Relaxed structures: ZrNbMoN3

A uniaxial stress strained ZrNbMoN3 along [001]. Positive strain is tensile. Indices refer to the conventional cell of the ordered crystal (P21/m). The atoms and the rest of the lattice relaxed, so that the only stress is the imposed one.

ZrNbMoN3 (P21/m), -1% uniaxial strain along [001], relaxed in PBEsol (Quantum ESPRESSO):
{"group": "P2_1/m", "cell": {"a": 5.104, "b": 5.534, "c": 5.133, "beta": 119.44}, "sites": [["Mo", "2e", 0.3309, 0.25, 0.8305], ["N", "2c", 0, 0, 0.5], ["N", "4f", 0.3292, 0.0001, 0.1517], ["Nb", "2e", 0.0009, 0.25, 0.169], ["Zr", "2e", 0.3357, 0.75, 0.4997]]}

ZrNbMoN3 (P21/m), +1% uniaxial strain along [001], relaxed in PBEsol (Quantum ESPRESSO):
{"group": "P2_1/m", "cell": {"a": 5.134, "b": 5.513, "c": 5.166, "beta": 119.26}, "sites": [["Mo", "2e", 0.4988, 0.25, 0.6686], ["N", "2b", 0.5, 0, 0], ["N", "4f", 0.1773, 0.5001, 0.3289], ["Nb", "2e", 0.1671, 0.25, 0.9973], ["Zr", "2e", 0.166, 0.75, 0.6653]]}

ZrNbMoN3 (P21/m), +2% uniaxial strain along [001], relaxed in PBEsol (Quantum ESPRESSO):
{"group": "P2_1/m", "cell": {"a": 5.136, "b": 5.502, "c": 5.169, "beta": 118.63}, "sites": [["Mo", "2e", 0.4986, 0.25, 0.6685], ["N", "2b", 0.5, 0, 0], ["N", "4f", 0.1771, 0.5002, 0.3288], ["Nb", "2e", 0.1667, 0.25, 0.9966], ["Zr", "2e", 0.1668, 0.75, 0.6656]]}

ZrNbMoN3 (P21/m), +2% uniaxial strain along [001], other dimensions held, relaxed in PBEsol (Quantum ESPRESSO):
{"group": "P2_1/m", "cell": {"a": 5.158, "b": 5.523, "c": 5.191, "beta": 118.92}, "sites": [["Mo", "2e", 0.499, 0.25, 0.6686], ["N", "2b", 0.5, 0, 0], ["N", "4f", 0.177, 0.5002, 0.3287], ["Nb", "2e", 0.1673, 0.25, 0.9972], ["Zr", "2e", 0.1664, 0.75, 0.6655]]}
